Crystal record: Ta2V2WMo (P4mm)

Ta2V2WMo was modelled from Ta4WCr (P4/mmm) by replacing 50% of the Ta by V in an ordered pattern, then replacing Cr by Mo.

We optimised the atoms and lattice with plane-wave r2SCAN in our DFT code, keeping the symmetry. For comparison we relaxed it with the hybrid HSE06 (our DFT code), PBEsol (our DFT code) and the machine-learned potential PET-OMat-S.

Computing times, on virtual CPUs of a shared AMD EPYC server
Method | k-points | One run
r2SCAN (our DFT code) | 12×12×4 | 50 s on 1 CPU
r2SCAN (VASP) | 12×12×4 | not given
PBEsol (our DFT code) | 12×12×4 | 41 s on 1 CPU
r2SCAN+rVV10 (our DFT code) | 12×12×4 | 38 s on 1 CPU
HSE06 (our DFT code) | 10×10×3 | 46 s on 4 CPUs
HISS (our DFT code) | 10×10×3 | 72 s on 4 CPUs
PET-OMat-S | n/a | under 1 s on 1 CPU
One run is the wall time to compute the 6-atom cell from scratch, at fixed geometry with those k-points, plus any analysis of its bands, orbitals and charges, which differs between methods.

HSE06 tends to make a metal's bands too wide and its moments too large, so a GGA is often nearer to measurement. The density of states is a broadened average over interpolated bands, and can be 20% or more from the value at the Fermi level itself.

The crystal is tetragonal (P4mm). Its primitive cell in extended XYZ format, in Å:
6
Lattice="3.1398 0 0 0 3.1398 0 0 0 9.5119" pbc="T T T"
Mo 1.57 1.57 4.825
Ta 0 0 3.179
Ta 1.57 1.57 7.922
V 0 0 6.256
V 1.57 1.57 1.518
W 0 0 0.08

Property | r2SCAN | HSE06 | PBEsol | PET-OMat-S
Formation energy (eV/atom) | −0.073 | −0.085 | −0.069 | −0.066
Volume per atom (Å³) | 15.63 | 15.54 | 15.31 | 15.84
Bulk modulus (GPa) | n/a | n/a | 229 | 207
Density of states at E_F (states/eV per atom) | 1.05 | 0.83 | 1.05 | n/a
Shear modulus (GPa) | n/a | n/a | 43 | 42
Debye temperature from elasticity (K) | n/a | n/a | 242 | 242
Highest phonon at Γ (cm⁻¹) | 285 | 295 | 288 | 278

It has no band gap in r2SCAN, and the states at the Fermi level are mainly V d and Ta d. It has none in HSE06 or HISS either.

At 0 K, r2SCAN finds no imaginary vibration at the zone centre, though HSE06 finds it unstable, with imaginary vibration at the zone centre (down to 59i cm⁻¹).